Relaxed structures: Mg3Pt2Au

Biaxial strain was applied to Mg3Pt2Au in the (110) plane. Positive strain is tensile. The atoms and the rest of the lattice relaxed, so that the only stress is the imposed one.

Mg3Pt2Au (P4/mmm), relaxed in AM05 (VASP):
{"group": "P4/mmm", "cell": {"a": 3.003, "c": 10.608}, "sites": [["Au", "1d", 0.5, 0.5, 0.5], ["Mg", "1a", 0, 0, 0], ["Mg", "2g", 0, 0, 0.3219], ["Pt", "2h", 0.5, 0.5, 0.1626]]}

Mg3Pt2Au (P4/mmm), relaxed in r2SCAN-L (VASP):
{"group": "P4/mmm", "cell": {"a": 3.042, "c": 10.565}, "sites": [["Au", "1d", 0.5, 0.5, 0.5], ["Mg", "1a", 0, 0, 0], ["Mg", "2g", 0, 0, 0.3211], ["Pt", "2h", 0.5, 0.5, 0.1626]]}

Mg3Pt2Au (P4/mmm), relaxed in HSE06 (our DFT code):
{"group": "P4/mmm", "cell": {"a": 3.016, "c": 10.676}, "sites": [["Au", "1d", 0.5, 0.5, 0.5], ["Mg", "1a", 0, 0, 0], ["Mg", "2g", 0, 0, 0.3195], ["Pt", "2h", 0.5, 0.5, 0.1617]]}

Mg3Pt2Au (P4/mmm), -1.5% biaxial strain in the (110) plane, relaxed in r2SCAN (our DFT code):
{"group": "Cmmm", "cell": {"a": 4.215, "b": 4.337, "c": 10.399}, "sites": [["Au", "2c", 0, 0.5, 0.5], ["Mg", "2a", 0, 0, 0], ["Mg", "4k", 0, 0, 0.3222], ["Pt", "4l", 0, 0.5, 0.1625]]}

Mg3Pt2Au (P4/mmm), -1.5% biaxial strain in the (110) plane, relaxed in PBEsol (our DFT code):
{"group": "Cmmm", "cell": {"a": 4.184, "b": 4.307, "c": 10.456}, "sites": [["Au", "2c", 0, 0.5, 0.5], ["Mg", "2a", 0, 0, 0], ["Mg", "4k", 0, 0, 0.3227], ["Pt", "4l", 0, 0.5, 0.1628]]}

Mg3Pt2Au (P4/mmm), -1.5% biaxial strain in the (110) plane, relaxed in AM05 (VASP):
{"group": "Cmmm", "cell": {"a": 4.183, "b": 4.305, "c": 10.449}, "sites": [["Au", "2c", 0, 0.5, 0.5], ["Mg", "2a", 0, 0, 0], ["Mg", "4k", 0, 0, 0.3227], ["Pt", "4l", 0, 0.5, 0.1627]]}

Mg3Pt2Au (P4/mmm), -1.5% biaxial strain in the (110) plane, relaxed in r2SCAN-L (VASP):
{"group": "Cmmm", "cell": {"a": 4.237, "b": 4.36, "c": 10.409}, "sites": [["Au", "2c", 0, 0.5, 0.5], ["Mg", "2a", 0, 0, 0], ["Mg", "4k", 0, 0, 0.3219], ["Pt", "4l", 0, 0.5, 0.1626]]}

Mg3Pt2Au (P4/mmm), -1.5% biaxial strain in the (110) plane, relaxed in HSE06 (our DFT code):
{"group": "Cmmm", "cell": {"a": 4.2, "b": 4.318, "c": 10.522}, "sites": [["Au", "2c", 0, 0.5, 0.5], ["Mg", "2a", 0, 0, 0], ["Mg", "4k", 0, 0, 0.3203], ["Pt", "4l", 0, 0.5, 0.1619]]}

Mg3Pt2Au (P4/mmm), -0.75% biaxial strain in the (110) plane, relaxed in r2SCAN (our DFT code):
{"group": "Cmmm", "cell": {"a": 4.247, "b": 4.309, "c": 10.478}, "sites": [["Au", "2c", 0, 0.5, 0.5], ["Mg", "2a", 0, 0, 0], ["Mg", "4k", 0, 0, 0.3218], ["Pt", "4l", 0, 0.5, 0.1625]]}

Mg3Pt2Au (P4/mmm), -0.75% biaxial strain in the (110) plane, relaxed in PBEsol (our DFT code):
{"group": "Cmmm", "cell": {"a": 4.216, "b": 4.277, "c": 10.535}, "sites": [["Au", "2c", 0, 0.5, 0.5], ["Mg", "2a", 0, 0, 0], ["Mg", "4k", 0, 0, 0.3224], ["Pt", "4l", 0, 0.5, 0.1628]]}

Mg3Pt2Au (P4/mmm), -0.75% biaxial strain in the (110) plane, relaxed in AM05 (VASP):
{"group": "Cmmm", "cell": {"a": 4.215, "b": 4.276, "c": 10.529}, "sites": [["Au", "2c", 0, 0.5, 0.5], ["Mg", "2a", 0, 0, 0], ["Mg", "4k", 0, 0, 0.3224], ["Pt", "4l", 0, 0.5, 0.1627]]}

Mg3Pt2Au (P4/mmm), -0.75% biaxial strain in the (110) plane, relaxed in r2SCAN-L (VASP):
{"group": "Cmmm", "cell": {"a": 4.269, "b": 4.332, "c": 10.488}, "sites": [["Au", "2c", 0, 0.5, 0.5], ["Mg", "2a", 0, 0, 0], ["Mg", "4k", 0, 0, 0.3211], ["Pt", "4l", 0, 0.5, 0.1624]]}

Mg3Pt2Au (P4/mmm), -0.75% biaxial strain in the (110) plane, relaxed in HSE06 (our DFT code):
{"group": "Cmmm", "cell": {"a": 4.232, "b": 4.29, "c": 10.602}, "sites": [["Au", "2c", 0, 0.5, 0.5], ["Mg", "2a", 0, 0, 0], ["Mg", "4k", 0, 0, 0.3199], ["Pt", "4l", 0, 0.5, 0.1618]]}

Mg3Pt2Au (P4/mmm), +0.75% biaxial strain in the (110) plane, relaxed in r2SCAN (our DFT code):
{"group": "Cmmm", "cell": {"a": 4.248, "b": 4.311, "c": 10.636}, "sites": [["Au", "2c", 0, 0.5, 0.5], ["Mg", "2a", 0, 0, 0], ["Mg", "4k", 0, 0, 0.3209], ["Pt", "4l", 0, 0.5, 0.1624]]}

Mg3Pt2Au (P4/mmm), +0.75% biaxial strain in the (110) plane, relaxed in PBEsol (our DFT code):
{"group": "Cmmm", "cell": {"a": 4.217, "b": 4.279, "c": 10.694}, "sites": [["Au", "2c", 0, 0.5, 0.5], ["Mg", "2a", 0, 0, 0], ["Mg", "4k", 0, 0, 0.3215], ["Pt", "4l", 0, 0.5, 0.1626]]}

Mg3Pt2Au (P4/mmm), +0.75% biaxial strain in the (110) plane, relaxed in AM05 (VASP):
{"group": "Cmmm", "cell": {"a": 4.217, "b": 4.279, "c": 10.688}, "sites": [["Au", "2c", 0, 0.5, 0.5], ["Mg", "2a", 0, 0, 0], ["Mg", "4k", 0, 0, 0.3214], ["Pt", "4l", 0, 0.5, 0.1625]]}

Mg3Pt2Au (P4/mmm), +0.75% biaxial strain in the (110) plane, relaxed in r2SCAN-L (VASP):
{"group": "Cmmm", "cell": {"a": 4.27, "b": 4.334, "c": 10.646}, "sites": [["Au", "2c", 0, 0.5, 0.5], ["Mg", "2a", 0, 0, 0], ["Mg", "4k", 0, 0, 0.3208], ["Pt", "4l", 0, 0.5, 0.1626]]}

Mg3Pt2Au (P4/mmm), +0.75% biaxial strain in the (110) plane, relaxed in HSE06 (our DFT code):
{"group": "Cmmm", "cell": {"a": 4.232, "b": 4.296, "c": 10.762}, "sites": [["Au", "2c", 0, 0.5, 0.5], ["Mg", "2a", 0, 0, 0], ["Mg", "4k", 0, 0, 0.3191], ["Pt", "4l", 0, 0.5, 0.1617]]}

Mg3Pt2Au (P4/mmm), +1.5% biaxial strain in the (110) plane, relaxed in r2SCAN (our DFT code):
{"group": "Cmmm", "cell": {"a": 4.217, "b": 4.344, "c": 10.715}, "sites": [["Au", "2c", 0, 0.5, 0.5], ["Mg", "2a", 0, 0, 0], ["Mg", "4k", 0, 0, 0.3203], ["Pt", "4l", 0, 0.5, 0.1623]]}

Mg3Pt2Au (P4/mmm), +1.5% biaxial strain in the (110) plane, relaxed in PBEsol (our DFT code):
{"group": "Cmmm", "cell": {"a": 4.187, "b": 4.311, "c": 10.774}, "sites": [["Au", "2c", 0, 0.5, 0.5], ["Mg", "2a", 0, 0, 0], ["Mg", "4k", 0, 0, 0.3209], ["Pt", "4l", 0, 0.5, 0.1624]]}

Mg3Pt2Au (P4/mmm), +1.5% biaxial strain in the (110) plane, relaxed in AM05 (VASP):
{"group": "Cmmm", "cell": {"a": 4.187, "b": 4.31, "c": 10.768}, "sites": [["Au", "2c", 0, 0.5, 0.5], ["Mg", "2a", 0, 0, 0], ["Mg", "4k", 0, 0, 0.3209], ["Pt", "4l", 0, 0.5, 0.1623]]}

Mg3Pt2Au (P4/mmm), +1.5% biaxial strain in the (110) plane, relaxed in r2SCAN-L (VASP):
{"group": "Cmmm", "cell": {"a": 4.24, "b": 4.366, "c": 10.726}, "sites": [["Au", "2c", 0, 0.5, 0.5], ["Mg", "2a", 0, 0, 0], ["Mg", "4k", 0, 0, 0.3204], ["Pt", "4l", 0, 0.5, 0.1626]]}

Mg3Pt2Au (P4/mmm), +1.5% biaxial strain in the (110) plane, relaxed in HSE06 (our DFT code):
{"group": "Cmmm", "cell": {"a": 4.199, "b": 4.328, "c": 10.842}, "sites": [["Au", "2c", 0, 0.5, 0.5], ["Mg", "2a", 0, 0, 0], ["Mg", "4k", 0, 0, 0.3186], ["Pt", "4l", 0, 0.5, 0.1618]]}

Mg3Pt2Au (P4/mmm), +1.5% biaxial strain in the (110) plane, other dimensions held, relaxed in r2SCAN (our DFT code):
{"group": "Cmmm", "cell": {"a": 4.279, "b": 4.344, "c": 10.715}, "sites": [["Au", "2c", 0, 0.5, 0.5], ["Mg", "2a", 0, 0, 0], ["Mg", "4k", 0, 0, 0.3201], ["Pt", "4l", 0, 0.5, 0.1622]]}

Mg3Pt2Au (P4/mmm), +1.5% biaxial strain in the (110) plane, other dimensions held, relaxed in PBEsol (our DFT code):
{"group": "Cmmm", "cell": {"a": 4.248, "b": 4.311, "c": 10.774}, "sites": [["Au", "2c", 0, 0.5, 0.5], ["Mg", "2a", 0, 0, 0], ["Mg", "4k", 0, 0, 0.3208], ["Pt", "4l", 0, 0.5, 0.1624]]}

Mg3Pt2Au (P4/mmm), +1.5% biaxial strain in the (110) plane, other dimensions held, relaxed in AM05 (VASP):
{"group": "Cmmm", "cell": {"a": 4.247, "b": 4.31, "c": 10.768}, "sites": [["Au", "2c", 0, 0.5, 0.5], ["Mg", "2a", 0, 0, 0], ["Mg", "4k", 0, 0, 0.3208], ["Pt", "4l", 0, 0.5, 0.1623]]}

Mg3Pt2Au (P4/mmm), +1.5% biaxial strain in the (110) plane, other dimensions held, relaxed in r2SCAN-L (VASP):
{"group": "Cmmm", "cell": {"a": 4.301, "b": 4.366, "c": 10.726}, "sites": [["Au", "2c", 0, 0.5, 0.5], ["Mg", "2a", 0, 0, 0], ["Mg", "4k", 0, 0, 0.3202], ["Pt", "4l", 0, 0.5, 0.1625]]}

Mg3Pt2Au (P4/mmm), +1.5% biaxial strain in the (110) plane, other dimensions held, relaxed in HSE06 (our DFT code):
{"group": "Cmmm", "cell": {"a": 4.264, "b": 4.328, "c": 10.842}, "sites": [["Au", "2c", 0, 0.5, 0.5], ["Mg", "2a", 0, 0, 0], ["Mg", "4k", 0, 0, 0.3182], ["Pt", "4l", 0, 0.5, 0.1615]]}
